Monoclinic Mg2Cd3Sn3O8 from first principles

The starting structure is that of SnO (P4/nmm), with 3/8 of the Sn replaced by Cd and 1/4 of the Sn replaced by Mg in one ordered arrangement.

Method
The geometry is from r2SCAN (our DFT code, 500 eV cutoff) under symmetry constraints. Single-point runs followed with the hybrid HSE06@PBE (GPAW). Values from PBEsol (our DFT code) follow a separate relaxation.

Computing times, on virtual CPUs of a shared Intel Xeon (Granite Rapids) server
Method | k-points | One run
r2SCAN (our DFT code) | 5×5×3 | 2.3 min on 2 CPUs
r2SCAN (VASP) | 5×5×3 | not given
PBEsol (our DFT code) | 5×5×3 | 2.9 min on 1 CPU
r2SCAN (our DFT code, second run) | 5×5×3 | 1.7 min on 1 CPU
HSE06@PBE (GPAW) | 3×3×2 | not given
One run is the wall time to compute the 16-atom cell from scratch, at fixed geometry with those k-points, plus any analysis of its bands, orbitals and charges, which differs between methods.

A machine-learned potential finds that this structure, once disturbed, distorts and gains at least 20 meV per atom. The HSE06@PBE k-mesh misses a band edge, which was reached by a step of 0.45 eV along the r2SCAN bands.

Structure
The crystal is monoclinic (C2). Its primitive cell in extended XYZ format, in Å:
16
Lattice="3.5621 -4.1375 0.0061 3.5621 4.1375 0.0061 0.0152 0 8.0579" pbc="T T T"
O 3.369 1.911 2.218
O 1.443 -1.462 0.156
O 3.77 1.911 5.852
O 1.866 -0.728 3.781
O 3.695 -2.527 2.011
O 5.696 -1.462 7.914
O 3.445 -2.527 6.059
O 5.274 -0.728 4.289
Mg 1.812 -1.67 2.081
Mg 5.328 -1.67 5.989
Cd 3.562 -3.611 0.006
Cd 3.57 -3.662 4.035
Cd 3.57 0.691 4.035
Sn 1.929 -1.08 6.055
Sn 5.21 -1.08 2.015
Sn 3.562 1.144 0.006

Properties
Property | r2SCAN | HSE06@PBE | PBEsol
Band gap (eV) | 1.06 | 1.44 | 0.80
Formation energy (eV/atom) | −1.526 | n/a | −1.424
Volume per atom (Å³) | 14.84 | n/a | 14.73
Harmonic-mean electron mass (m_e) | 1.044 | n/a | 1.074

In r2SCAN the gap is indirect; the valence edge is mainly Sn s and O p.

Stability
At 0 K, the machine-learned potential SevenNet-0+D3(BJ) finds it unstable, with imaginary vibration at the zone centre (down to 57i cm⁻¹).